Relaxed structures: Ca6SnGeO2

In Ca6SnGeO2, a fraction x of the Ge atoms was replaced by Si. Every composition used one cell of 20 atoms with 2 of these sites, and the atoms and the lattice relaxed.

Ca6SnGeO2 (Pmma), relaxed in HSE06 (VASP):
{"group": "Pmma", "cell": {"a": 6.761, "b": 4.779, "c": 13.507}, "sites": [["Ca", "2b", 0, 0.5, 0], ["Ca", "2d", 0, 0.5, 0.5], ["Ca", "2e", 0.25, 0, 0.1293], ["Ca", "2e", 0.25, 0, 0.6205], ["Ca", "4j", 0.0028, 0.5, 0.2533], ["Ge", "2e", 0.25, 0, 0.3767], ["O", "2f", 0.25, 0.5, 0.1273], ["O", "2f", 0.25, 0.5, 0.6228], ["Sn", "2e", 0.25, 0, 0.8734]]}

Ca6SnGeO2 (Pmma), relaxed in PBEsol (GPAW):
{"group": "Pmma", "cell": {"a": 6.696, "b": 4.731, "c": 13.38}, "sites": [["Ca", "2b", 0, 0.5, 0], ["Ca", "2d", 0, 0.5, 0.5], ["Ca", "2e", 0.25, 0, 0.1291], ["Ca", "2e", 0.25, 0, 0.6208], ["Ca", "4j", 0.003, 0.5, 0.2533], ["Ge", "2e", 0.25, 0, 0.3766], ["O", "2f", 0.25, 0.5, 0.1271], ["O", "2f", 0.25, 0.5, 0.623], ["Sn", "2e", 0.25, 0, 0.8734]]}

Ca6SnGeO2 (Pmma), relaxed in r2SCAN (VASP):
{"group": "Pmma", "cell": {"a": 6.752, "b": 4.771, "c": 13.489}, "sites": [["Ca", "2b", 0, 0.5, 0], ["Ca", "2d", 0, 0.5, 0.5], ["Ca", "2e", 0.25, 0, 0.1294], ["Ca", "2e", 0.25, 0, 0.6204], ["Ca", "4j", 0.003, 0.5, 0.2535], ["Ge", "2e", 0.25, 0, 0.3768], ["O", "2f", 0.25, 0.5, 0.1273], ["O", "2f", 0.25, 0.5, 0.6228], ["Sn", "2e", 0.25, 0, 0.8733]]}

Ca12Sn2SiGeO4 (Pmm2), relaxed in PBEsol (GPAW):
{"group": "Pmm2", "cell": {"a": 4.727, "b": 6.692, "c": 13.371}, "sites": [["Ca", "1a", 0, 0, 0.2451], ["Ca", "1a", 0, 0, 0.7548], ["Ca", "1b", 0, 0.5, 0.0043], ["Ca", "1b", 0, 0.5, 0.4959], ["Ca", "2h", 0.5, 0.2466, 0.8787], ["Ca", "2h", 0.5, 0.2495, 0.1246], ["Ca", "2h", 0.5, 0.25, 0.6251], ["Ca", "2h", 0.5, 0.253, 0.3715], ["Ge", "1b", 0, 0.5, 0.2483], ["O", "1c", 0.5, 0, 0.2478], ["O", "1c", 0.5, 0, 0.7523], ["O", "1d", 0.5, 0.5, 0.002], ["O", "1d", 0.5, 0.5, 0.4979], ["Si", "1a", 0, 0, 0.0016], ["Sn", "1a", 0, 0, 0.4985], ["Sn", "1b", 0, 0.5, 0.7517]]}

Ca12Sn2SiGeO4 (Pmm2), relaxed in r2SCAN (VASP):
{"group": "Pmm2", "cell": {"a": 4.769, "b": 6.749, "c": 13.482}, "sites": [["Ca", "1a", 0, 0, 0.245], ["Ca", "1a", 0, 0, 0.7549], ["Ca", "1b", 0, 0.5, 0.0046], ["Ca", "1b", 0, 0.5, 0.4956], ["Ca", "2h", 0.5, 0.2467, 0.8787], ["Ca", "2h", 0.5, 0.2497, 0.1247], ["Ca", "2h", 0.5, 0.2499, 0.6251], ["Ca", "2h", 0.5, 0.253, 0.3715], ["Ge", "1b", 0, 0.5, 0.2481], ["O", "1c", 0.5, 0, 0.2477], ["O", "1c", 0.5, 0, 0.7524], ["O", "1d", 0.5, 0.5, 0.0021], ["O", "1d", 0.5, 0.5, 0.4977], ["Si", "1a", 0, 0, 0.0018], ["Sn", "1a", 0, 0, 0.4983], ["Sn", "1b", 0, 0.5, 0.7518]]}

Ca6SnSiO2 (Pmma), relaxed in PBEsol (GPAW):
{"group": "Pmma", "cell": {"a": 6.688, "b": 4.723, "c": 13.361}, "sites": [["Ca", "2b", 0, 0.5, 0], ["Ca", "2d", 0, 0.5, 0.5], ["Ca", "2e", 0.25, 0, 0.1298], ["Ca", "2e", 0.25, 0, 0.6201], ["Ca", "4j", 0.0034, 0.5, 0.2539], ["O", "2f", 0.25, 0.5, 0.1273], ["O", "2f", 0.25, 0.5, 0.6228], ["Si", "2e", 0.25, 0, 0.3768], ["Sn", "2e", 0.25, 0, 0.8733]]}

Ca6SnSiO2 (Pmma), relaxed in r2SCAN (VASP):
{"group": "Pmma", "cell": {"a": 6.746, "b": 4.767, "c": 13.476}, "sites": [["Ca", "2b", 0, 0.5, 0], ["Ca", "2d", 0, 0.5, 0.5], ["Ca", "2e", 0.25, 0, 0.1299], ["Ca", "2e", 0.25, 0, 0.62], ["Ca", "4j", 0.0032, 0.5, 0.2538], ["O", "2f", 0.25, 0.5, 0.1274], ["O", "2f", 0.25, 0.5, 0.6227], ["Si", "2e", 0.25, 0, 0.3769], ["Sn", "2e", 0.25, 0, 0.8731]]}
